Al3PAsSb (Imm2)

This crystal was built from In3PAsSb (Imm2; itself made from InP by substitution) by replacing In by Al.

How was it computed?
Structure relaxed by PBE in the program VASP. Also run on that structure: the hybrid B3LYP (VASP) and r2SCAN+rVV10 (VASP). Relaxed separately: the machine-learned potential SevenNet-0.

Computing times, on virtual CPUs of a shared server
Method | k-points | One run
PBE (VASP) | 6×6×6 | 2 min on 1 CPU
r2SCAN+rVV10 (VASP) | 6×6×6 | 7.2 min on 1 CPU
B3LYP (VASP) | 4×4×4 | 4 min on 6 CPUs
SevenNet-0 | n/a | under 1 s on 1 CPU
One run is the wall time to compute the 6-atom cell from scratch, at fixed geometry with those k-points, plus any analysis of its bands, orbitals and charges, which differs between methods.

The formation energy's elemental references include orthorhombic P.

Where are the atoms?
Orthorhombic, Imm2 (No. 44), with a = 4.117 Å, b = 4.119 Å, c = 17.435 Å
P 2b (1/2, 0, 0.4120)
As 2b (0, 1/2, 0.2567)
Al 2a (0, 0, 0.9869), 2a (0, 0, 0.6757), 2a (0, 0, 0.3374)
Sb 2b (1/2, 0, 0.0813)

What does the calculation predict?
Property | Method and value
Band gap (eV) | PBE gives 1.12, B3LYP gives 2.33, r2SCAN+rVV10 gives 1.39
Formation energy (eV/atom) | PBE gives −0.378, SevenNet-0 gives −0.412
Volume per atom (Å³) | PBE gives 24.64, SevenNet-0 gives 24.32
Bulk modulus (GPa) | SevenNet-0 gives 67
Harmonic-mean hole mass (m_e) | PBE gives 0.23

In PBE the gap is direct.

What is known of its stability?
At 0 K, SevenNet-0 finds no imaginary vibration in a supercell of 24 atoms.